Relaxed structures: Sr3Al2As4

In Sr3Al2As4, one Al atom in 8 was replaced by Ni, Ga or Cd. All runs used one cell of 36 atoms, in which the atoms and the lattice relaxed.

Sr3Al2As4 (C2/c), relaxed in r2SCAN:
{"group": "C2/c", "cell": {"a": 13.551, "b": 10.474, "c": 6.847, "beta": 90.63}, "sites": [["Al", "8f", 0.205, 0.1232, 0.9189], ["As", "8f", 0.1165, 0.3242, 0.0242], ["As", "8f", 0.1591, 0.0816, 0.5751], ["Sr", "4e", 0, 0.0982, 0.25], ["Sr", "8f", 0.1226, 0.3703, 0.5391]]}

Ni substituting for Al in Sr3Al2As4 (C2/c), 1 in 8, spin-polarized, relaxed in r2SCAN:
36
Lattice="0.0092 -10.49 -0.0319 -6.7206 5.2305 -6.7346 6.8556 5.2186 -6.7456" pbc="T T T"
Sr 0.111 1.011 -11.785
As -2.077 -0.887 -10.664
Al 2.919 -1.373 -10.59
Sr -1.56 6.58 -10.4
As -1.468 3.381 -10.303
As 1.687 7.011 -9.935
Sr 1.802 3.814 -9.793
Al -2.703 1.277 -9.616
As 2.311 0.737 -9.441
Sr 0.024 -1.09 -8.455
As 4.732 -4.42 -7.275
Al -3.921 -3.956 -7.3
As -2.12 0.847 -7.269
Ni 2.849 1.324 -7.202
Sr 5.173 -1.353 -7.07
Sr -1.59 3.879 -6.985
As -1.512 -3.412 -6.928
As 5.246 1.801 -6.943
As -5.145 -1.87 -6.57
As 1.624 3.419 -6.603
Sr 1.76 -3.898 -6.546
Sr -5.077 1.352 -6.46
As 2.26 -0.843 -6.384
Al 4.038 3.886 -6.26
Al -2.735 -1.309 -6.221
As -4.565 4.421 -6.145
Sr 0.091 1.006 -5.123
Al 2.855 -1.273 -3.988
As -2.098 -0.878 -3.89
As -1.507 -7.122 -3.597
Sr -1.618 -3.902 -3.638
As 1.613 -3.364 -3.269
Sr 1.694 -6.616 -3.178
As 2.197 0.844 -2.881
Al -2.728 1.265 -2.837
Sr 0.033 -1.026 -1.675

Ni substituting for Al in Sr3Al2As4 (C2/c), 1 in 8, spin-polarized, relaxed in PBEsol:
36
Lattice="0.0186 -10.3994 -0.0125 -6.6976 5.2036 -6.6656 6.7814 5.1795 -6.6355" pbc="T T T"
Sr 0.082 1.008 -11.594
As -2.1 -0.888 -10.507
Al 2.867 -1.335 -10.381
Sr -1.594 6.53 -10.271
As -1.471 3.381 -10.181
As 1.614 6.96 -9.778
Sr 1.758 3.815 -9.664
Al -2.724 1.293 -9.503
As 2.246 0.789 -9.258
Sr -0.012 -1.063 -8.332
Al -3.91 -3.904 -7.191
As -2.127 0.872 -7.158
As 4.675 -4.376 -7.112
Ni 2.847 1.378 -7.078
Sr 5.143 -1.352 -6.938
As 5.215 1.752 -6.853
Sr -1.608 3.866 -6.898
As -1.492 -3.381 -6.837
As -5.15 -1.834 -6.46
As 1.546 3.38 -6.522
Sr 1.729 -3.845 -6.439
Sr -5.06 1.35 -6.381
As 2.256 -0.791 -6.346
Al 3.96 3.816 -6.186
Al -2.734 -1.294 -6.139
As -4.557 4.381 -6.071
Sr 0.088 0.999 -5.067
Al 2.824 -1.258 -3.946
As -2.075 -0.878 -3.817
Sr -1.627 -3.872 -3.576
As -1.476 -7.04 -3.545
As 1.564 -3.334 -3.211
Sr 1.671 -6.544 -3.108
As 2.159 0.859 -2.852
Al -2.718 1.272 -2.805
Sr 0.039 -1.006 -1.642

Ga substituting for Al in Sr3Al2As4 (C2/c), 1 in 8, relaxed in r2SCAN:
36
Lattice="0.0016 -10.4797 -0.007 -6.7116 5.2363 -6.8426 6.8403 5.2343 -6.8393" pbc="T T T"
Sr 0.103 1.033 -11.984
Al 2.886 -1.31 -10.825
As -2.052 -0.858 -10.778
Sr -1.557 6.597 -10.524
As -1.477 3.396 -10.426
As 1.676 7.069 -10.096
Sr 1.763 3.868 -9.983
As 2.253 0.844 -9.781
Al -2.684 1.288 -9.708
Sr 0.084 -1.032 -8.559
As 4.693 -4.383 -7.362
Al -3.927 -3.951 -7.403
As -2.082 0.854 -7.356
Ga 2.835 1.257 -7.413
Sr 5.165 -1.348 -7.109
Sr -1.598 3.879 -7.104
As -1.513 -3.401 -7.011
As 5.26 1.845 -6.999
As -5.133 -1.845 -6.685
As 1.643 3.394 -6.672
Sr 1.723 -3.898 -6.596
Sr -5.051 1.352 -6.58
Al -2.718 -1.294 -6.29
As 2.195 -0.886 -6.319
Al 4.059 3.95 -6.281
As -4.569 4.383 -6.325
Sr 0.061 1.033 -5.14
Al 2.821 -1.294 -3.969
As -2.115 -0.856 -3.938
Sr -1.618 -3.88 -3.687
As -1.542 -7.083 -3.59
As 1.614 -3.4 -3.26
Sr 1.693 -6.602 -3.159
As 2.187 0.854 -2.908
Al -2.747 1.289 -2.868
Sr 0.015 -1.028 -1.714

Ga substituting for Al in Sr3Al2As4 (C2/c), 1 in 8, relaxed in PBEsol:
36
Lattice="0.0022 -10.4128 -0.0064 -6.6853 5.2036 -6.7821 6.7613 5.2008 -6.7282" pbc="T T T"
Sr 0.056 1.021 -11.833
Al 2.826 -1.31 -10.677
As -2.068 -0.872 -10.629
Sr -1.583 6.548 -10.392
As -1.48 3.385 -10.313
As 1.601 7.014 -9.952
Sr 1.71 3.851 -9.859
As 2.192 0.858 -9.672
Al -2.701 1.288 -9.598
Sr 0.052 -1.019 -8.452
Al -3.922 -3.917 -7.323
Ga 2.786 1.258 -7.311
As 4.638 -4.336 -7.23
As -2.085 0.868 -7.25
Sr 5.1 -1.332 -6.993
Sr -1.611 3.863 -7.015
As -1.503 -3.389 -6.941
As 5.215 1.823 -6.906
As -5.143 -1.822 -6.607
As 1.581 3.38 -6.571
Sr 1.684 -3.882 -6.513
Sr -5.039 1.336 -6.523
As 2.146 -0.897 -6.252
As -4.567 4.336 -6.284
Al -2.722 -1.293 -6.222
Al 4.001 3.917 -6.189
Sr 0.041 1.022 -5.074
Al 2.786 -1.291 -3.907
As -2.104 -0.87 -3.875
As -1.518 -7.028 -3.562
Sr -1.616 -3.863 -3.641
As 1.566 -3.387 -3.203
Sr 1.667 -6.551 -3.117
As 2.15 0.869 -2.884
Al -2.739 1.288 -2.844
Sr 0.009 -1.016 -1.693

Cd substituting for Al in Sr3Al2As4 (C2/c), 1 in 8, relaxed in r2SCAN:
36
Lattice="-0.005 -10.5413 -0.0186 -6.764 5.2552 -6.8394 6.8556 5.2618 -6.7926" pbc="T T T"
Sr 0.036 1.015 -12
Al 2.873 -1.354 -10.814
As -2.104 -0.874 -10.746
Sr -1.584 6.634 -10.498
As -1.516 3.389 -10.403
As 1.656 7.094 -10.067
As 2.217 0.807 -9.888
Sr 1.735 3.844 -9.926
Al -2.732 1.276 -9.689
Sr 0.097 -1.035 -8.541
Al -3.954 -3.973 -7.398
As 4.673 -4.419 -7.345
As -2.097 0.844 -7.339
Cd 2.835 1.297 -7.345
Sr -1.605 3.9 -7.071
As -1.549 -3.413 -7.008
Sr 5.122 -1.346 -7.049
As 5.412 1.91 -6.915
As -5.18 -1.871 -6.692
Sr 1.688 -3.926 -6.561
Sr -5.08 1.359 -6.58
As 1.564 3.547 -6.557
As -4.586 4.407 -6.362
Al -2.759 -1.313 -6.301
Al 4.04 3.963 -6.259
As 2.133 -0.99 -6.246
Sr 0.056 1.028 -5.126
Al 2.826 -1.329 -3.925
As -2.151 -0.871 -3.937
Sr -1.643 -3.911 -3.657
As -1.576 -7.151 -3.599
Sr 1.677 -6.649 -3.179
As 1.612 -3.429 -3.187
As 2.203 0.847 -2.898
Al -2.789 1.283 -2.884
Sr 0.006 -1.03 -1.716

Cd substituting for Al in Sr3Al2As4 (C2/c), 1 in 8, relaxed in PBEsol:
36
Lattice="-0.0031 -10.4669 -0.0196 -6.7418 5.2186 -6.7751 6.771 5.2226 -6.6693" pbc="T T T"
Sr -0.017 0.997 -11.834
Al 2.807 -1.35 -10.656
As -2.127 -0.891 -10.586
Sr -1.618 6.578 -10.355
As -1.525 3.374 -10.281
As 1.57 7.034 -9.905
As 2.155 0.827 -9.765
Sr 1.676 3.821 -9.784
Al -2.759 1.274 -9.571
Sr 0.062 -1.016 -8.425
Al -3.952 -3.939 -7.309
As 4.611 -4.374 -7.202
As -2.106 0.858 -7.226
Cd 2.787 1.295 -7.243
Sr -1.625 3.88 -6.977
As -1.54 -3.398 -6.93
Sr 5.055 -1.332 -6.924
As 5.356 1.878 -6.812
As -5.195 -1.849 -6.607
Sr 1.646 -3.906 -6.473
Sr -5.071 1.339 -6.512
As 1.499 3.518 -6.451
As -4.589 4.35 -6.32
Al -2.769 -1.311 -6.228
As 2.085 -0.991 -6.177
Al 3.973 3.918 -6.157
Sr 0.036 1.019 -5.057
Al 2.79 -1.321 -3.859
As -2.142 -0.883 -3.873
As -1.552 -7.09 -3.568
Sr -1.64 -3.891 -3.603
Sr 1.648 -6.594 -3.129
As 1.56 -3.412 -3.132
As 2.164 0.864 -2.867
Al -2.784 1.281 -2.858
Sr -0.001 -1.017 -1.694
